Cubic MgLuCu2 from first principles

This crystal was derived from MgYCu2 (Fm-3m) by replacing Y by Lu.

How was it computed?
The geometry is from PBEsol (our DFT code, 420 eV cutoff) under symmetry constraints. Values from the hybrid HSE06 (our DFT code), the machine-learned potential SevenNet-l3i5 and TM (VASP) follow a separate relaxation.

Computing times, on virtual CPUs of a shared AMD EPYC server
Method | k-points | One run
PBEsol (our DFT code) | 10×10×10 | 19 s on 1 CPU
TM (VASP) | 10×10×10 | not given
r2SCAN (VASP) | 10×10×10 | not given
HSE06 (our DFT code) | 8×8×8 | 32 s on 4 CPUs
HISS (our DFT code) | 8×8×8 | 31 s on 4 CPUs
SevenNet-l3i5 | n/a | 1.6 s on 1 CPU
One run is the wall time to compute the 4-atom cell from scratch, at fixed geometry with those k-points, plus any analysis of its bands, orbitals and charges, which differs between methods.

The Fermi velocity is from interpolated bands, which at times puts it 10 to 20% too low. HSE06 tends to make a metal's bands too wide and its moments too large, so a GGA is often nearer to measurement. TM is Tao and Mo's meta-GGA, which comes from an expansion of the density matrix. The density of states is a broadened average over interpolated bands, and can be 20% or more from the value at the Fermi level itself.

What does the calculation predict?
Formation energy (eV/atom): PBEsol gives −0.175, HSE06 gives −0.184, SevenNet-l3i5 gives −0.241, TM gives −0.119
Volume per atom (Å³): PBEsol gives 16.84, HSE06 gives 17.93, SevenNet-l3i5 gives 17.20, TM gives 16.70
Bulk modulus (GPa): PBEsol gives 83, HSE06 gives 71, SevenNet-l3i5 gives 81
Density of states at E_F (states/eV per atom): PBEsol gives 0.68, HSE06 gives 0.59, TM gives 0.67
Shear modulus (GPa): PBEsol gives 32, HSE06 gives 23, SevenNet-l3i5 gives 29
Debye temperature from elasticity (K): PBEsol gives 259, HSE06 gives 224, SevenNet-l3i5 gives 247
Highest phonon at Γ (cm⁻¹): PBEsol gives 245, HSE06 gives 229, SevenNet-l3i5 gives 231
Mean Fermi velocity (10⁵ m/s): PBEsol gives 5.4, HSE06 gives 6.5, TM gives 5.4

It has no band gap in PBEsol. It has none in HSE06 or HISS either.

What is known of its stability?
At 0 K, PBEsol finds no imaginary vibration at the zone centre.

Where are the atoms?
The crystal is cubic, Fm-3m (No. 225), with a = 6.458 Å. Its sites are Mg 4b (0, 0, 1/2); Cu 8c (1/4, 1/4, 1/4); Lu 4a (0, 0, 0).